Relaxed structures: AuMg4

In AuMg4, every Mg atom was replaced by Li, Cu, Zn or Pd. Each began in the structure of AuMg4, and the atoms and the lattice relaxed within its symmetry.

AuMg4 (I4/mmm), relaxed in r2SCAN (our DFT code):
{"group": "I4/mmm", "cell": {"a": 3.352, "c": 18.203}, "sites": [["Au", "2a", 0, 0, 0], ["Mg", "4e", 0, 0, 0.1952], ["Mg", "4e", 0, 0, 0.4169]]}

AuMg4 (I4/mmm), relaxed in PBEsol (our DFT code):
{"group": "I4/mmm", "cell": {"a": 3.337, "c": 18.281}, "sites": [["Au", "2a", 0, 0, 0], ["Mg", "4e", 0, 0, 0.195], ["Mg", "4e", 0, 0, 0.4171]]}

AuMg4 (I4/mmm), relaxed in optB88-vdW (VASP):
{"group": "I4/mmm", "cell": {"a": 3.356, "c": 18.35}, "sites": [["Au", "2a", 0, 0, 0], ["Mg", "4e", 0, 0, 0.1953], ["Mg", "4e", 0, 0, 0.4165]]}

AuMg4 (I4/mmm), relaxed in r2SCAN+SOC (our DFT code):
{"group": "I4/mmm", "cell": {"a": 3.346, "c": 18.19}, "sites": [["Au", "2a", 0, 0, 0], ["Mg", "4e", 0, 0, 0.195], ["Mg", "4e", 0, 0, 0.4172]]}

AuMg4 (I4/mmm), relaxed in MS-B86bl (VASP):
{"group": "I4/mmm", "cell": {"a": 3.369, "c": 18.535}, "sites": [["Au", "2a", 0, 0, 0], ["Mg", "4e", 0, 0, 0.1946], ["Mg", "4e", 0, 0, 0.4185]]}

AuMg4 (I4/mmm), relaxed in HSEsol (our DFT code) (doubtful: it relaxed to a cell whose proportions differ from the given one's by over 8%):
{"group": "I4/mmm", "cell": {"a": 3.421, "c": 17.143}, "sites": [["Au", "2a", 0, 0, 0], ["Mg", "4e", 0, 0, 0.1952], ["Mg", "4e", 0, 0, 0.4154]]}

AuMg4 (I4/mmm), relaxed in HSE06 (our DFT code) (doubtful: it relaxed to a cell whose proportions differ from the given one's by over 8%):
{"group": "I4/mmm", "cell": {"a": 3.446, "c": 17.24}, "sites": [["Au", "2a", 0, 0, 0], ["Mg", "4e", 0, 0, 0.1955], ["Mg", "4e", 0, 0, 0.415]]}

AuLi4 (I4/mmm), unstable to distortion according to a learned potential, relaxed in PBEsol (our DFT code):
{"group": "I4/mmm", "cell": {"a": 3.315, "c": 15.29}, "sites": [["Au", "2a", 0, 0, 0], ["Li", "4e", 0, 0, 0.1877], ["Li", "4e", 0, 0, 0.4171]]}

AuLi4 (I4/mmm), unstable to distortion according to a learned potential, relaxed in r2SCAN+SOC (our DFT code):
{"group": "I4/mmm", "cell": {"a": 3.335, "c": 15.444}, "sites": [["Au", "2a", 0, 0, 0], ["Li", "4e", 0, 0, 0.1864], ["Li", "4e", 0, 0, 0.4187]]}

AuLi4 (I4/mmm), unstable to distortion according to a learned potential, relaxed in MS-B86bl (VASP):
{"group": "I4/mmm", "cell": {"a": 3.354, "c": 15.53}, "sites": [["Au", "2a", 0, 0, 0], ["Li", "4e", 0, 0, 0.1869], ["Li", "4e", 0, 0, 0.4185]]}

AuLi4 (I4/mmm), unstable to distortion according to a learned potential, relaxed in HSE06 (our DFT code):
{"group": "I4/mmm", "cell": {"a": 3.385, "c": 15.197}, "sites": [["Au", "2a", 0, 0, 0], ["Li", "4e", 0, 0, 0.1873], ["Li", "4e", 0, 0, 0.4173]]}

AuCu4 (I4/mmm), unstable to distortion according to a learned potential, relaxed in PBEsol (our DFT code):
{"group": "I4/mmm", "cell": {"a": 2.977, "c": 14.119}, "sites": [["Au", "2a", 0, 0, 0], ["Cu", "4e", 0, 0, 0.2037], ["Cu", "4e", 0, 0, 0.3873]]}

AuCu4 (I4/mmm), unstable to distortion according to a learned potential, relaxed in r2SCAN+SOC (our DFT code):
{"group": "I4/mmm", "cell": {"a": 2.988, "c": 14.191}, "sites": [["Au", "2a", 0, 0, 0], ["Cu", "4e", 0, 0, 0.2038], ["Cu", "4e", 0, 0, 0.3872]]}

AuCu4 (I4/mmm), unstable to distortion according to a learned potential, relaxed in MS-B86bl (VASP):
{"group": "I4/mmm", "cell": {"a": 2.998, "c": 14.05}, "sites": [["Au", "2a", 0, 0, 0], ["Cu", "4e", 0, 0, 0.2035], ["Cu", "4e", 0, 0, 0.3882]]}

AuCu4 (I4/mmm), unstable to distortion according to a learned potential, relaxed in HSE06 (our DFT code):
{"group": "I4/mmm", "cell": {"a": 3.037, "c": 14.279}, "sites": [["Au", "2a", 0, 0, 0], ["Cu", "4e", 0, 0, 0.2032], ["Cu", "4e", 0, 0, 0.3887]]}

AuZn4 (I4/mmm), relaxed in r2SCAN+SOC (our DFT code):
{"group": "I4/mmm", "cell": {"a": 3.358, "c": 13.307}, "sites": [["Au", "2a", 0, 0, 0], ["Zn", "4e", 0, 0, 0.2019], ["Zn", "4e", 0, 0, 0.3976]]}

AuZn4 (I4/mmm), relaxed in MS-B86bl (VASP):
{"group": "I4/mmm", "cell": {"a": 3.344, "c": 13.435}, "sites": [["Au", "2a", 0, 0, 0], ["Zn", "4e", 0, 0, 0.2022], ["Zn", "4e", 0, 0, 0.3984]]}

AuZn4 (I4/mmm), relaxed in HSE06 (our DFT code):
{"group": "I4/mmm", "cell": {"a": 3.386, "c": 13.575}, "sites": [["Au", "2a", 0, 0, 0], ["Zn", "4e", 0, 0, 0.2016], ["Zn", "4e", 0, 0, 0.3984]]}

AuPd4 (I4/mmm), unstable to distortion according to a learned potential, relaxed in r2SCAN (our DFT code):
{"group": "I4/mmm", "cell": {"a": 3.269, "c": 14.543}, "sites": [["Au", "2a", 0, 0, 0], ["Pd", "4e", 0, 0, 0.2015], ["Pd", "4e", 0, 0, 0.3967]]}

AuPd4 (I4/mmm), unstable to distortion according to a learned potential, relaxed in PBEsol (our DFT code):
{"group": "I4/mmm", "cell": {"a": 3.246, "c": 14.364}, "sites": [["Au", "2a", 0, 0, 0], ["Pd", "4e", 0, 0, 0.2015], ["Pd", "4e", 0, 0, 0.3969]]}

AuPd4 (I4/mmm), unstable to distortion according to a learned potential, relaxed in optB88-vdW (VASP):
{"group": "I4/mmm", "cell": {"a": 3.297, "c": 14.623}, "sites": [["Au", "2a", 0, 0, 0], ["Pd", "4e", 0, 0, 0.2016], ["Pd", "4e", 0, 0, 0.3965]]}

AuPd4 (I4/mmm), unstable to distortion according to a learned potential, relaxed in r2SCAN+SOC (our DFT code):
{"group": "I4/mmm", "cell": {"a": 3.268, "c": 14.528}, "sites": [["Au", "2a", 0, 0, 0], ["Pd", "4e", 0, 0, 0.2014], ["Pd", "4e", 0, 0, 0.3972]]}

AuPd4 (I4/mmm), unstable to distortion according to a learned potential, relaxed in MS-B86bl (VASP):
{"group": "I4/mmm", "cell": {"a": 3.263, "c": 14.37}, "sites": [["Au", "2a", 0, 0, 0], ["Pd", "4e", 0, 0, 0.2015], ["Pd", "4e", 0, 0, 0.3972]]}

AuPd4 (I4/mmm), unstable to distortion according to a learned potential, relaxed in HSEsol (our DFT code):
{"group": "I4/mmm", "cell": {"a": 3.223, "c": 14.457}, "sites": [["Au", "2a", 0, 0, 0], ["Pd", "4e", 0, 0, 0.2016], ["Pd", "4e", 0, 0, 0.3963]]}

AuPd4 (I4/mmm), unstable to distortion according to a learned potential, relaxed in HSE06 (our DFT code):
{"group": "I4/mmm", "cell": {"a": 3.259, "c": 14.636}, "sites": [["Au", "2a", 0, 0, 0], ["Pd", "4e", 0, 0, 0.2016], ["Pd", "4e", 0, 0, 0.3962]]}

AuPd4 (I4/mmm), unstable to distortion according to a learned potential, relaxed in LDA (SIESTA):
{"group": "I4/mmm", "cell": {"a": 3.207, "c": 14.264}, "sites": [["Au", "2a", 0, 0, 0], ["Pd", "4e", 0, 0, 0.2017], ["Pd", "4e", 0, 0, 0.3964]]}

AuLi4 (I4/mmm), held on the lattice of AuMg4, relaxed in r2SCAN (our DFT code):
{"group": "I4/mmm", "cell": {"a": 3.351, "c": 18.203}, "sites": [["Au", "2a", 0, 0, 0], ["Li", "4e", 0, 0, 0.1862], ["Li", "4e", 0, 0, 0.4266]]}

AuLi4 (I4/mmm), held on the lattice of AuMg4, relaxed in PBEsol (our DFT code):
{"group": "I4/mmm", "cell": {"a": 3.337, "c": 18.284}, "sites": [["Au", "2a", 0, 0, 0], ["Li", "4e", 0, 0, 0.1857], ["Li", "4e", 0, 0, 0.427]]}

AuLi4 (I4/mmm), held on the lattice of AuMg4, relaxed in r2SCAN+SOC (our DFT code):
{"group": "I4/mmm", "cell": {"a": 3.345, "c": 18.241}, "sites": [["Au", "2a", 0, 0, 0], ["Li", "4e", 0, 0, 0.1855], ["Li", "4e", 0, 0, 0.4273]]}

AuLi4 (I4/mmm), held on the lattice of AuMg4, relaxed in MS-B86bl (VASP):
{"group": "I4/mmm", "cell": {"a": 3.369, "c": 18.539}, "sites": [["Au", "2a", 0, 0, 0], ["Li", "4e", 0, 0, 0.1861], ["Li", "4e", 0, 0, 0.4281]]}

AuLi4 (I4/mmm), held on the lattice of AuMg4, relaxed in HSE06 (our DFT code) (doubtful: it relaxed to a cell whose proportions differ from the given one's by over 8%):
{"group": "I4/mmm", "cell": {"a": 3.447, "c": 17.245}, "sites": [["Au", "2a", 0, 0, 0], ["Li", "4e", 0, 0, 0.1849], ["Li", "4e", 0, 0, 0.4243]]}
